Ta2MoS8 (Cmmm)

Ta2MoS8 was built from Ta2MoO8 (C2/m; itself made from V2MoO8 by substitution) by replacing O by S.

How was it computed?
Structure relaxed by PBE in the program VASP. Relaxed separately: the machine-learned potential PET-OMAD-S.

Computing times, on virtual CPUs of a shared server
Method | k-points | One run
PBE (VASP) | 7×7×7 | 2.4 min on 6 CPUs
r2SCAN+rVV10 (VASP) | 7×7×7 | 5.6 min on 8 CPUs
PET-OMAD-S | n/a | under 1 s on 1 CPU
One run is the wall time to compute the 11-atom cell from scratch, at fixed geometry with those k-points, plus any analysis of its bands, orbitals and charges, which differs between methods.

A machine-learned potential finds that this structure, once disturbed, distorts and gains at least 71 meV per atom. The density of states is a broadened average over interpolated bands, and can be 20% or more from the value at the Fermi level itself. The formation energy's elemental references include the S8 molecule.

What does the calculation predict?
Formation energy (eV/atom): PBE gives −0.420
Volume per atom (Å³): PBE gives 25.59, PET-OMAD-S gives 24.74
Bulk modulus (GPa): PET-OMAD-S gives 94
Density of states within 0.4 eV of E_F (states/eV per atom): PBE gives 0.53

It has no band gap in PBE, and the states at the Fermi level are mainly S p and Mo d.

What is known of its stability?
At 0 K, PET-OMAD-S finds it unstable, with imaginary vibration in a supercell of 44 atoms (down to 61i cm⁻¹).

Where are the atoms?
The crystal is orthorhombic (Cmmm). Its primitive cell in POSCAR format:
Ta2MoS8
1.0
0 4.7079 0
-0.0058 0 4.7375
12.6229 -2.354 0.0155
S Mo Ta
8 1 2
Direct
0.5 0.5 0
0 0 0
0.1884 0 0.3768
0.8116 0 0.6232
0.0954 0.5 0.1909
0.9046 0.5 0.8091
0.2886 0.5 0.5772
0.7114 0.5 0.4228
0 0.5 0
0.1851 0.5 0.3702
0.8149 0.5 0.6298